Crystal record: In3Al2P4Bi (R3m)

This crystal was built from In3Al2P4Sb (R3m; itself made from InP by substitution) by replacing Sb by Bi.

How was it computed?
Structure relaxed by r2SCAN in our DFT code. Also run on that structure: the hybrid HSE06 (our DFT code).

Computing times, on virtual CPUs of a shared AMD EPYC server
Method | k-points | One run
r2SCAN (our DFT code) | 6×6×6 | 62 s on 1 CPU
r2SCAN+rVV10 (our DFT code) | 6×6×6 | 39 s on 1 CPU
HSE06 (our DFT code) | 4×4×4 | 63 s on 2 CPUs
M05 (VASP) | 4×4×4 | not given
One run is the wall time to compute the 10-atom cell from scratch, at fixed geometry with those k-points, plus any analysis of its bands, orbitals and charges, which differs between methods.

Spin-orbit coupling is left out of the properties listed below, though the crystal holds Bi. The formation energy's elemental references include orthorhombic P. For the thermal conductivity, force constants were fitted to randomly displaced supercells, with k-meshes of their own, for the phonons' Boltzmann equation with three-phonon, four-phonon and isotope scattering. The crystal is perfect, ordered and at its 0 K volume, and conduction and scattering by electrons are left out. With r2SCAN or PBEsol, half of about 90 measured crystals came within a fifth and nine in ten within a factor of 2, not counting the softest and most anharmonic, for which no value is given. Where a gap was too narrow for Born charges, long-range dipole forces are left out, which in tests changed a value by up to about 10%. A random alloy can conduct several times less than an ordered one, and tens of times less if its masses differ widely.

Where are the atoms?
The crystal is trigonal (R3m). Its primitive cell in extended XYZ format, in Å:
10
Lattice="-4.1749 0 0 2.0874 -3.6155 0 2.0874 1.2052 17.0867" pbc="T T T"
Al 0 0 10.438
Al 0 -2.41 6.624
P 0 -2.41 14.533
P 2.087 -1.205 11.097
P 0 -2.41 4.267
P -2.087 -1.205 0.856
In 0 0 0.003
In 2.087 -1.205 13.675
In -2.087 -1.205 3.413
Bi 0 0 7.713

What is known of its stability?
At 0 K, r2SCAN finds no imaginary vibration at the zone centre.

What does the calculation predict?
Property | r2SCAN | HSE06
Band gap (eV) | 0.09 | 0.34
Formation energy (eV/atom) | −0.320 | n/a
Volume per atom (Å³) | 25.79 | n/a
Mean lattice thermal conductivity at 300 K (W/(m K)) | 20.7 | n/a

The r2SCAN gap is so narrow that the bands may be crossed or inverted. M05 typically makes a semiconductor's gap 0.8 eV too wide. The hybrid M05 in the program VASP disagrees on the band gap, giving 0.92 eV. PBEsol in our DFT code disagrees on the formation energy, giving −0.169 eV/atom. mBJ in the program VASP has no result, as it failed a test of convergence.